Orthorhombic RuRh3Al8 from first principles

RuRh3Al8 was modelled from RuAl2 (I4/mmm) by replacing 75% of the Ru by Rh in an ordered pattern.

How was it computed?
Structure relaxed by r2SCAN in the program VASP. Relaxed separately: PBEsol (VASP) and BEEF-vdW (VASP).

Computing times, on virtual CPUs of a shared Intel Xeon server
Method | k-points | One run
r2SCAN (VASP) | 8×8×8 | 3.6 min on 6 CPUs
PBEsol (VASP) | 8×8×8 | 3.8 min on 2 CPUs
BEEF-vdW (VASP) | 8×8×8 | 3 min on 4 CPUs
One run is the wall time to compute the 12-atom cell from scratch, at fixed geometry with those k-points, plus any analysis of its bands, orbitals and charges, which differs between methods.

A machine-learned potential finds that this structure, once disturbed, distorts and gains at least 10 meV per atom. BEEF-vdW is a GGA with nonlocal correlation for dispersion forces, fitted with surface chemistry in mind. The density of states is a broadened average over interpolated bands, and can be 20% or more from the value at the Fermi level itself.

What does the calculation predict?
Property | Method and value
Formation energy (eV/atom) | r2SCAN gives −0.806, PBEsol gives −0.739, BEEF-vdW gives −0.741
Volume per atom (Å³) | r2SCAN gives 13.89, PBEsol gives 13.88, BEEF-vdW gives 14.28
Density of states within 0.4 eV of E_F (states/eV per atom) | r2SCAN gives 0.35, PBEsol gives 0.38, BEEF-vdW gives 0.39

It has no band gap in r2SCAN, and the states at the Fermi level are mainly Rh d and Ru d. The machine-learned potential SevenNet-l3i5 has no result, as it relaxes the crystal to another structure.

Where are the atoms?
The crystal is orthorhombic (Immm). Its primitive cell in extended XYZ format, in Å:
12
Lattice="3.1617 -3.1617 0 1.5841 4.7459 4.1652 -1.5841 -4.7459 4.1652" pbc="T T T"
Al 3.163 0.002 2.826
Al 0.006 0.006 2.841
Al -0.002 -3.163 2.83
Al 1.575 -1.587 7.006
Al -0.002 -3.163 5.501
Al 1.575 -1.587 1.324
Al 3.163 0.002 5.505
Al 0.006 0.006 5.489
Rh 4.71 1.548 4.165
Rh 1.617 -1.545 4.165
Rh 1.579 -4.744 4.165
Ru 1.583 1.583 4.165